Relaxed structures: TaNi3

One point defect at a time was put into TaNi3: Ni vacancy; Ta-on-Ni antisite; Ta vacancy. The perfect cell has 24 atoms. Its lattice was held, and the atoms relaxed.

TaNi3 (P63/mmc), relaxed in r2SCAN+rVV10:
{"group": "P6_3/mmc", "cell": {"a": 5.073, "c": 4.26}, "sites": [["Ni", "6h", 0.1627, 0.3254, 0.75], ["Ta", "2c", "1/3", "2/3", 0.25]]}

A neutral Ni vacancy in TaNi3 (P63/mmc), 24-atom cell, relaxed in r2SCAN:
23
Lattice="2.5441 -4.4065 -4.2743 -5.0882 0 -4.2743 2.5441 4.4065 -4.2743" pbc="T T T"
Ni -0.039 -1.44 -9.625
Ni -1.251 0.733 -9.643
Ni 1.225 0.688 -9.634
Ni -2.544 -2.956 -7.48
Ni -1.229 -0.719 -7.5
Ni 1.222 -0.726 -7.484
Ni 3.843 -0.726 -7.467
Ni 0.007 1.433 -7.489
Ta -2.544 1.46 -7.48
Ta 2.539 1.476 -7.532
Ni -1.299 3.68 -7.493
Ta 0.005 -2.931 -7.428
Ni 1.241 0.73 -5.352
Ni 1.319 -3.719 -5.326
Ta -2.45 -1.452 -5.349
Ta 2.45 -1.452 -5.337
Ni -3.837 0.733 -5.317
Ni -1.241 0.73 -5.333
Ta 0 2.941 -5.343
Ni 2.584 2.967 -5.335
Ni -1.222 -0.726 -3.202
Ni 1.229 -0.719 -3.186
Ni -0.007 1.433 -3.197

A neutral Ni vacancy in TaNi3 (P63/mmc), 24-atom cell, relaxed in PBEsol:
23
Lattice="2.5371 -4.3943 -4.2622 -5.0741 0 -4.2622 2.5371 4.3943 -4.2622" pbc="T T T"
Ni -0.04 -1.437 -9.597
Ni -1.251 0.73 -9.617
Ni 1.225 0.684 -9.606
Ni -2.537 -2.947 -7.459
Ni -1.229 -0.717 -7.48
Ni 1.221 -0.722 -7.464
Ni 0.006 1.431 -7.468
Ta -2.537 1.459 -7.459
Ta 2.532 1.479 -7.512
Ni -1.292 3.671 -7.472
Ta 0.005 -2.916 -7.405
Ni 3.829 -0.724 -7.446
Ni 1.312 -3.71 -5.311
Ta -2.444 -1.453 -5.334
Ta 2.444 -1.453 -5.321
Ni -3.823 0.73 -5.301
Ni -1.238 0.725 -5.317
Ni 1.238 0.725 -5.338
Ta 0 2.929 -5.328
Ni 2.577 2.957 -5.321
Ni -1.221 -0.722 -3.192
Ni 1.229 -0.717 -3.176
Ni -0.006 1.431 -3.187

A neutral Ni vacancy in TaNi3 (P63/mmc), 24-atom cell, relaxed in r2SCAN+rVV10:
23
Lattice="2.5365 -4.3934 -4.2599 -5.073 0 -4.2599 2.5365 4.3934 -4.2599" pbc="T T T"
Ni -0.04 -1.435 -9.592
Ni -1.247 0.73 -9.611
Ni 1.221 0.684 -9.601
Ni -2.537 -2.948 -7.455
Ni -1.226 -0.716 -7.475
Ni 1.218 -0.722 -7.459
Ni 0.006 1.428 -7.464
Ta -2.537 1.458 -7.455
Ta 2.532 1.475 -7.509
Ni -1.295 3.67 -7.468
Ta 0.005 -2.919 -7.4
Ni 3.831 -0.723 -7.442
Ni 1.316 -3.71 -5.308
Ta -2.44 -1.449 -5.331
Ta 2.44 -1.449 -5.318
Ni -3.826 0.73 -5.298
Ni -1.235 0.725 -5.314
Ni 1.235 0.725 -5.335
Ta 0 2.931 -5.325
Ni 2.576 2.958 -5.318
Ni -1.218 -0.722 -3.191
Ni 1.226 -0.716 -3.175
Ni -0.006 1.428 -3.186

A neutral Ta-on-Ni antisite in TaNi3 (P63/mmc), 24-atom cell, relaxed in r2SCAN:
24
Lattice="2.5441 -4.4065 -4.2743 -5.0882 0 -4.2743 2.5441 4.4065 -4.2743" pbc="T T T"
Ni 0.005 -1.405 -9.637
Ni -1.207 0.711 -9.582
Ni 1.252 0.708 -9.622
Ta -0.014 -3.043 -7.618
Ni -2.544 -2.95 -7.48
Ni -1.232 -0.71 -7.496
Ni 1.231 -0.745 -7.528
Ni 3.871 -0.732 -7.504
Ni 0.029 1.439 -7.501
Ta -2.544 1.465 -7.48
Ni -1.326 3.675 -7.456
Ta 2.558 1.364 -7.342
Ta 2.621 -1.456 -5.355
Ni -3.881 0.711 -5.378
Ni -1.277 0.791 -5.387
Ni 1.292 -3.699 -5.339
Ta -2.621 -1.456 -5.331
Ta 0 -1.39 -5.343
Ni 1.277 0.791 -5.299
Ta 0 2.946 -5.343
Ni 2.539 3.002 -5.323
Ni -1.231 -0.745 -3.158
Ni 1.232 -0.71 -3.189
Ni -0.029 1.439 -3.185

A neutral Ta-on-Ni antisite in TaNi3 (P63/mmc), 24-atom cell, relaxed in PBEsol:
24
Lattice="2.5371 -4.3943 -4.2622 -5.0741 0 -4.2622 2.5371 4.3943 -4.2622" pbc="T T T"
Ni 0.005 -1.403 -9.607
Ni -1.209 0.709 -9.556
Ni 1.245 0.704 -9.593
Ta -0.014 -3.027 -7.586
Ni -2.537 -2.942 -7.459
Ni -1.232 -0.708 -7.473
Ni 1.231 -0.743 -7.504
Ni 3.858 -0.729 -7.483
Ni 0.025 1.435 -7.477
Ta -2.537 1.464 -7.459
Ni -1.321 3.665 -7.435
Ta 2.551 1.368 -7.332
Ni -3.865 0.709 -5.362
Ni -1.276 0.787 -5.368
Ni 1.292 -3.69 -5.325
Ta -2.612 -1.454 -5.317
Ta 2.612 -1.454 -5.339
Ta 0 -1.387 -5.328
Ni 1.276 0.787 -5.287
Ta 0 2.937 -5.328
Ni 2.533 2.991 -5.311
Ni -1.231 -0.743 -3.152
Ni 1.232 -0.708 -3.183
Ni -0.025 1.435 -3.178

A neutral Ta-on-Ni antisite in TaNi3 (P63/mmc), 24-atom cell, relaxed in r2SCAN+rVV10:
24
Lattice="2.5365 -4.3934 -4.2599 -5.073 0 -4.2599 2.5365 4.3934 -4.2599" pbc="T T T"
Ni 0.004 -1.4 -9.604
Ni -1.203 0.708 -9.55
Ni 1.247 0.705 -9.589
Ta -0.014 -3.032 -7.59
Ni -2.537 -2.942 -7.455
Ni -1.229 -0.708 -7.472
Ni 1.227 -0.742 -7.503
Ni 3.859 -0.729 -7.479
Ni 0.028 1.433 -7.474
Ta -2.537 1.462 -7.455
Ni -1.323 3.665 -7.431
Ta 2.55 1.362 -7.32
Ni -3.87 0.708 -5.359
Ni -1.273 0.788 -5.368
Ni 1.29 -3.689 -5.321
Ta -2.612 -1.452 -5.313
Ta 2.612 -1.452 -5.337
Ta 0 -1.385 -5.325
Ni 1.273 0.788 -5.282
Ta 0 2.936 -5.325
Ni 2.532 2.993 -5.306
Ni 1.229 -0.708 -3.178
Ni -0.028 1.433 -3.176
Ni -1.227 -0.742 -3.147

A neutral Ta vacancy in TaNi3 (P63/mmc), 24-atom cell, relaxed in r2SCAN:
{"group": "R32", "cell": {"a": 8.813, "c": 12.823}, "sites": [["Ni", "9d", 0, 0.5081, 0], ["Ni", "9e", 0, 0.8289, 0.5], ["Ni", "18f", 0.0002, 0.8294, 0.1654], ["Ni", "18f", 0.004, 0.5062, 0.6662], ["Ta", "6c", 0, 0, 0.3299], ["Ta", "9e", 0, 0.3336, 0.5]]}

A neutral Ta vacancy in TaNi3 (P63/mmc), 24-atom cell, relaxed in PBEsol:
{"group": "R32", "cell": {"a": 8.789, "c": 12.787}, "sites": [["Ni", "9d", 0, 0.508, 0], ["Ni", "9e", 0, 0.8291, 0.5], ["Ni", "18f", 0.0002, 0.8297, 0.1653], ["Ni", "18f", 0.0042, 0.506, 0.6662], ["Ta", "6c", 0, 0, 0.3299], ["Ta", "9e", 0, 0.3337, 0.5]]}

A neutral Ta vacancy in TaNi3 (P63/mmc), 24-atom cell, relaxed in r2SCAN+rVV10:
{"group": "R32", "cell": {"a": 8.787, "c": 12.78}, "sites": [["Ni", "9d", 0, 0.8288, 0], ["Ni", "9e", 0, 0.5082, 0.5], ["Ni", "18f", 0.0002, 0.8296, 0.6651], ["Ni", "18f", 0.0045, 0.5064, 0.1662], ["Ta", "6c", 0, 0, 0.17], ["Ta", "9d", 0, 0.3336, 0]]}
